Monoclinic In2Al4Se3S3 from first principles

This crystal was derived from GaAl2Te3 (C2/m) by replacing Ga by In, then replacing Te by S, then replacing 50% of the S by Se in an ordered pattern.

Structure relaxed by r2SCAN+D3(BJ) in our DFT code. Relaxed separately: the hybrid HSE06+D3(BJ) (our DFT code) and rVV10 (our DFT code).

Computing times, on virtual CPUs of a shared AMD EPYC server
Method | k-points | One run
r2SCAN+D3(BJ) (our DFT code) | 7×7×3 | 2.8 min on 1 CPU
rVV10 (our DFT code) | 7×7×3 | 1.8 min on 1 CPU
TASK (GPAW) | 7×7×3 | not given
r2SCAN+rVV10 (our DFT code) | 7×7×3 | 92 s on 4 CPUs
DD-r2SCANH (our DFT code) | 4×4×2 | 1.8 min on 2 CPUs
HSE06+D3(BJ) (our DFT code) | 4×4×2 | 1.9 min on 2 CPUs
One run is the wall time to compute the 12-atom cell from scratch, at fixed geometry with those k-points, plus any analysis of its bands, orbitals and charges, which differs between methods. One run of DD-r2SCANH (our DFT code) leaves out the run for its permittivity. Semilocal runs correct the energies, forces and stresses of HSE06+D3(BJ) (our DFT code) for a coarse k-mesh, and a single run's time leaves them out.

The formation energy's elemental references include the S8 molecule. HSE06+D3(BJ) (our DFT code): In tests on layered crystals, this functional made a layer's own lattice about 1% too small, and put the layers about 3% too close. The HSE06+D3(BJ) k-mesh is coarse, which can put its gap about 0.05 eV off.

Property | r2SCAN+D3(BJ) | HSE06+D3(BJ) | rVV10
Band gap (eV) | 1.90 | 2.09 | 1.31
Formation energy (eV/atom) | −0.836 | −0.800 | −0.741
Volume per atom (Å³) | 25.14 | 23.84 | 25.69
Bulk modulus (GPa) | n/a | 32 | 27

In r2SCAN+D3(BJ) the gap is indirect. The hybrid DD-r2SCANH in our DFT code disagrees on the band gap, giving 2.71 eV.

At 0 K, r2SCAN+D3(BJ) finds no imaginary vibration at the zone centre. Its r2SCAN+D3(BJ) energy of mixing from InAl2S3 and InAl2Se3 in the C2/m structure is −5 meV/atom.

data_In2Al4Se3S3
_symmetry_space_group_name_H-M 'Cm'
_symmetry_Int_Tables_number 8
_cell_length_a 17.178
_cell_length_b 3.706
_cell_length_c 9.783
_cell_angle_alpha 90
_cell_angle_beta 104.3
_cell_angle_gamma 90
loop_
_atom_site_label
_atom_site_fract_x
_atom_site_fract_y
_atom_site_fract_z
Al1 0.8759 0 0.576
Al2 0.1219 0 0.4223
Al3 0.5733 0 0.0836
Al4 0.4333 0 0.9136
In1 0.7484 0 0.6809
In2 0.2501 0 0.3193
Se1 0.8472 0 0.9454
S1 0.152 0 0.0662
Se2 0.8607 0 0.326
Se3 0.1374 0 0.6724
S2 0.5517 0 0.3166
S3 0.4478 0 0.6777